Computed properties of KCoGaF6 (P312)

KCoGaF6 was built from KCuGaF6 (C2) by replacing Cu by Co.

We optimised the atoms and lattice with plane-wave r2SCAN in VASP, keeping the symmetry. For comparison we relaxed it with PBEsol (GPAW) and the machine-learned potential PET-OMat-S.

Computing times, on virtual CPUs of a shared AMD EPYC server
Method | k-points | One run
r2SCAN (VASP) | 6×6×5 | not given
PBEsol (GPAW) | 6×6×5 | 5.3 min on 2 CPUs
HSE06 (VASP) | 3×3×3 | not given
PET-OMat-S | n/a | under 1 s on 1 CPU
PBEsol+DMFT (w2dynamics) | 8×8×6 | not given
One run is the wall time to compute the 9-atom cell from scratch, at fixed geometry with those k-points, plus any analysis of its bands, orbitals and charges, which differs between methods. DMFT's k-points and times are for primitive cells, which can have fewer atoms, and one run covers its bands and all the iterations of its loop.

r2SCAN often misses the gap of magnetic compounds like this one. Optical values are for the mean permittivity over polarisations, from direct transitions, broadened by 0.1 eV or more, and lack excitons, local fields and phonons. They have a k-mesh of their own (8×8×8), which can leave them a few per cent off. In tests on transparent crystals, the index at 589 nm was typically 11% too high in PBEsol and 6% too high in r2SCAN. Where d or f shells are partly filled, semilocal DFT can put their empty levels several eV too low, or make an insulator a metal, and the spectrum is then far off. In tests on known crystals, the index and extinction at 193 nm were typically 0.1 off, and at times 0.6. The spins were started parallel, and another order may lie lower.

The crystal is trigonal (P312). Its primitive cell in extended XYZ format, in Å:
9
Lattice="2.6321 -4.5597 0.048 2.6321 4.5597 0.048 -0.1029 0 5.6466" pbc="T T T"
F 3.215 0.022 3.954
F 1.946 0.022 1.789
F 3.479 -2.701 3.959
F 1.682 -2.701 1.784
F 0.989 -1.568 3.913
F 4.172 -1.568 1.829
K 2.632 -4.456 0.048
Co 2.581 1.624 2.871
Ga 2.581 -1.416 2.871

K has 6 F at 2.64 Å; Ga has 6 F at 1.91 Å; Co has 6 F at 2.03 Å.

At 0 K, PET-OMat-S finds no imaginary vibration in a supercell of 72 atoms.

Formation energy (eV/atom): r2SCAN gives −2.712, PBEsol gives −2.366
Spin moment per atom (μB): r2SCAN gives 0.33, PBEsol gives 0.33
Volume per atom (Å³): r2SCAN gives 15.06, PBEsol gives 15.21, PET-OMat-S gives 15.88
Reflectance at 589 nm (%): r2SCAN gives 3.1, PBEsol gives 4.0
Refractive index at 589 nm: r2SCAN gives 1.43, PBEsol gives 1.50
Extinction coefficient at 193 nm: r2SCAN gives 0.03, PBEsol gives 0.27

It has no band gap in r2SCAN. Dynamical mean-field theory (PBEsol+DMFT in w2dynamics; U = 8.1 eV and J = 0.88 eV on Co d; a static U of 12 eV on F p) describes the paramagnet at 600 K. Such results depend on U and J, and a gap is typically 0.6 eV off. The paramagnet is an insulator, whose states are 95% Co d just below the gap and 69% just above. It has a gap of about 5.9 eV and unscreened d moments of up to 2.9 μB.